Relaxed structures: NbMoN2

Hydrostatic pressure was applied to NbMoN2. The atoms and the lattice relaxed at each pressure.

NbMoN2 (P-3m1), unstable to distortion according to a learned potential, relaxed in SCAN (VASP):
{"group": "P-3m1", "cell": {"a": 2.883, "c": 5.748}, "sites": [["Mo", "1a", 0, 0, 0], ["N", "2d", "1/3", "2/3", 0.7549], ["Nb", "1b", 0, 0, 0.5]]}

NbMoN2 (P-3m1), unstable to distortion according to a learned potential, relaxed in WC (SIESTA):
{"group": "P-3m1", "cell": {"a": 2.878, "c": 5.732}, "sites": [["Mo", "1a", 0, 0, 0], ["N", "2d", "1/3", "2/3", 0.7551], ["Nb", "1b", 0, 0, 0.5]]}

NbMoN2 (P-3m1), at 5 GPa, relaxed in r2SCAN (VASP):
{"group": "P-3m1", "cell": {"a": 2.874, "c": 5.733}, "sites": [["Mo", "1a", 0, 0, 0], ["N", "2d", "1/3", "2/3", 0.7546], ["Nb", "1b", 0, 0, 0.5]]}

NbMoN2 (P-3m1), at 5 GPa, relaxed in PBEsol (VASP):
{"group": "P-3m1", "cell": {"a": 2.853, "c": 5.698}, "sites": [["Mo", "1a", 0, 0, 0], ["N", "2d", "1/3", "2/3", 0.755], ["Nb", "1b", 0, 0, 0.5]]}

NbMoN2 (P-3m1), at 5 GPa, relaxed in SCAN (VASP):
{"group": "P-3m1", "cell": {"a": 2.868, "c": 5.728}, "sites": [["Mo", "1a", 0, 0, 0], ["N", "2d", "1/3", "2/3", 0.7549], ["Nb", "1b", 0, 0, 0.5]]}

NbMoN2 (P-3m1), at 5 GPa, relaxed in WC (SIESTA):
{"group": "P-3m1", "cell": {"a": 2.864, "c": 5.712}, "sites": [["Mo", "1a", 0, 0, 0], ["N", "2d", "1/3", "2/3", 0.7551], ["Nb", "1b", 0, 0, 0.5]]}

NbMoN2 (P-3m1), at 10 GPa, relaxed in r2SCAN (VASP):
{"group": "P-3m1", "cell": {"a": 2.859, "c": 5.715}, "sites": [["Mo", "1a", 0, 0, 0], ["N", "2d", "1/3", "2/3", 0.7547], ["Nb", "1b", 0, 0, 0.5]]}

NbMoN2 (P-3m1), at 10 GPa, relaxed in PBEsol (VASP):
{"group": "P-3m1", "cell": {"a": 2.839, "c": 5.68}, "sites": [["Mo", "1a", 0, 0, 0], ["N", "2d", "1/3", "2/3", 0.755], ["Nb", "1b", 0, 0, 0.5]]}

NbMoN2 (P-3m1), at 10 GPa, relaxed in SCAN (VASP):
{"group": "P-3m1", "cell": {"a": 2.854, "c": 5.709}, "sites": [["Mo", "1a", 0, 0, 0], ["N", "2d", "1/3", "2/3", 0.7549], ["Nb", "1b", 0, 0, 0.5]]}

NbMoN2 (P-3m1), at 10 GPa, relaxed in WC (SIESTA):
{"group": "P-3m1", "cell": {"a": 2.849, "c": 5.695}, "sites": [["Mo", "1a", 0, 0, 0], ["N", "2d", "1/3", "2/3", 0.7551], ["Nb", "1b", 0, 0, 0.5]]}

NbMoN2 (P-3m1), at 15 GPa, relaxed in r2SCAN (VASP):
{"group": "P-3m1", "cell": {"a": 2.846, "c": 5.698}, "sites": [["Mo", "1a", 0, 0, 0], ["N", "2d", "1/3", "2/3", 0.7547], ["Nb", "1b", 0, 0, 0.5]]}

NbMoN2 (P-3m1), at 15 GPa, relaxed in PBEsol (VASP):
{"group": "P-3m1", "cell": {"a": 2.826, "c": 5.663}, "sites": [["Mo", "1a", 0, 0, 0], ["N", "2d", "1/3", "2/3", 0.755], ["Nb", "1b", 0, 0, 0.5]]}

NbMoN2 (P-3m1), at 15 GPa, relaxed in SCAN (VASP):
{"group": "P-3m1", "cell": {"a": 2.84, "c": 5.692}, "sites": [["Mo", "1a", 0, 0, 0], ["N", "2d", "1/3", "2/3", 0.7549], ["Nb", "1b", 0, 0, 0.5]]}

NbMoN2 (P-3m1), at 15 GPa, relaxed in WC (SIESTA):
{"group": "P-3m1", "cell": {"a": 2.836, "c": 5.678}, "sites": [["Mo", "1a", 0, 0, 0], ["N", "2d", "1/3", "2/3", 0.7551], ["Nb", "1b", 0, 0, 0.5]]}
